Monoclinic YAgSnPbS4 from first principles

YAgSnPbS4 was modelled from YAgSn2S4 (P2/m) by replacing 50% of the Sn by Pb in an ordered pattern.

r2SCAN: meta-GGA DFT (VASP), gave the structure
HSE06: hybrid DFT (VASP), at the r2SCAN geometry
PBEsol: plane-wave DFT (VASP), relaxed for itself
MACE-MPA-0: machine-learned potential, relaxed for itself

Computing times, on virtual CPUs of a shared Intel Xeon server
Method | k-points | One run
r2SCAN (VASP) | 4×6×4 | 5.6 min on 1 CPU
PBEsol (VASP) | 4×6×4 | 2.4 min on 1 CPU
TPSS (VASP) | 4×6×4 | 3.8 min on 2 CPUs
HSE06 (VASP) | 2×4×2 | 3.5 min on 8 CPUs
DD-RSH-CAM (VASP) | 2×4×2 | 3.8 min on 8 CPUs
MACE-MPA-0 | n/a | under 1 s on 1 CPU
One run is the wall time to compute the 8-atom cell from scratch, at fixed geometry with those k-points, plus any analysis of its bands, orbitals and charges, which differs between methods. One run of DD-RSH-CAM (VASP) leaves out the run for its permittivity.

Spin-orbit coupling is left out of the properties listed below, though the crystal holds Pb. The formation energy's elemental references include the S8 molecule.

data_YAgSnPbS4
_symmetry_space_group_name_H-M 'P2/m'
_symmetry_Int_Tables_number 10
_cell_length_a 6.92
_cell_length_b 4.041
_cell_length_c 7.134
_cell_angle_alpha 90
_cell_angle_beta 109.14
_cell_angle_gamma 90
loop_
_atom_site_label
_atom_site_fract_x
_atom_site_fract_y
_atom_site_fract_z
S1 0.7325 0 0.2314
S2 0.2544 0.5 0.2345
Y1 0.5 0.5 0
Ag1 0 0 0
Pb1 0 0.5 0.5
Sn1 0.5 0 0.5

Y has 6 S at 2.75 to 2.77 Å; Ag has 6 S at 2.84 to 2.86 Å; Sn has 6 S at 2.88 to 2.91 Å.

At 0 K, PBEsol finds a vibration that is very soft or unstable.

Property | r2SCAN | HSE06 | PBEsol | MACE-MPA-0
Band gap (eV) | 0.88 | 1.27 | 0.50 | n/a
Formation energy (eV/atom) | −1.002 | n/a | −0.875 | −0.856
Volume per atom (Å³) | 23.56 | n/a | 22.63 | 23.92
Bulk modulus (GPa) | 67 | n/a | 70 | 59
Harmonic-mean electron mass (m_e) | 0.344 | n/a | 0.309 | n/a
Shear modulus (GPa) | 28 | n/a | 27 | 21
Debye temperature from elasticity (K) | 255 | n/a | 250 | 223

In r2SCAN the gap is indirect; the valence edge is mainly S p, Sn s and Ag d.